Relaxed structures: CdZn3S4

In CdZn3S4, every S atom was replaced by O or Te. Each began in the structure of CdZn3S4, and the atoms and the lattice relaxed within its symmetry.

CdZn3S4 (P-4m2), relaxed in PBEsol (GPAW):
{"group": "P-4m2", "cell": {"a": 3.854, "c": 11.03}, "sites": [["Cd", "1c", 0.5, 0.5, 0.5], ["S", "2g", 0, 0.5, 0.3559], ["S", "2g", 0, 0.5, 0.8811], ["Zn", "1b", 0.5, 0.5, 0], ["Zn", "2e", 0, 0, 0.2378]]}

CdZn3S4 (P-4m2), relaxed in r2SCAN-L (VASP):
{"group": "P-4m2", "cell": {"a": 3.878, "c": 11.156}, "sites": [["Cd", "1c", 0.5, 0.5, 0.5], ["S", "2g", 0, 0.5, 0.354], ["S", "2g", 0, 0.5, 0.882], ["Zn", "1b", 0.5, 0.5, 0], ["Zn", "2e", 0, 0, 0.2359]]}

CdZn3O4 (P-4m2), relaxed in PBEsol (GPAW):
{"group": "P-4m2", "cell": {"a": 3.284, "c": 9.447}, "sites": [["Cd", "1c", 0.5, 0.5, 0.5], ["O", "2g", 0, 0.5, 0.3489], ["O", "2g", 0, 0.5, 0.8836], ["Zn", "1b", 0.5, 0.5, 0], ["Zn", "2e", 0, 0, 0.2329]]}

CdZn3O4 (P-4m2), relaxed in r2SCAN-L (VASP):
{"group": "P-4m2", "cell": {"a": 3.31, "c": 9.509}, "sites": [["Cd", "1c", 0.5, 0.5, 0.5], ["O", "2g", 0, 0.5, 0.3477], ["O", "2g", 0, 0.5, 0.884], ["Zn", "1b", 0.5, 0.5, 0], ["Zn", "2e", 0, 0, 0.2321]]}

CdZn3Te4 (P-4m2), relaxed in PBEsol (GPAW):
{"group": "P-4m2", "cell": {"a": 4.355, "c": 12.345}, "sites": [["Cd", "1c", 0.5, 0.5, 0.5], ["Te", "2g", 0, 0.5, 0.3602], ["Te", "2g", 0, 0.5, 0.8797], ["Zn", "1b", 0.5, 0.5, 0], ["Zn", "2e", 0, 0, 0.2407]]}
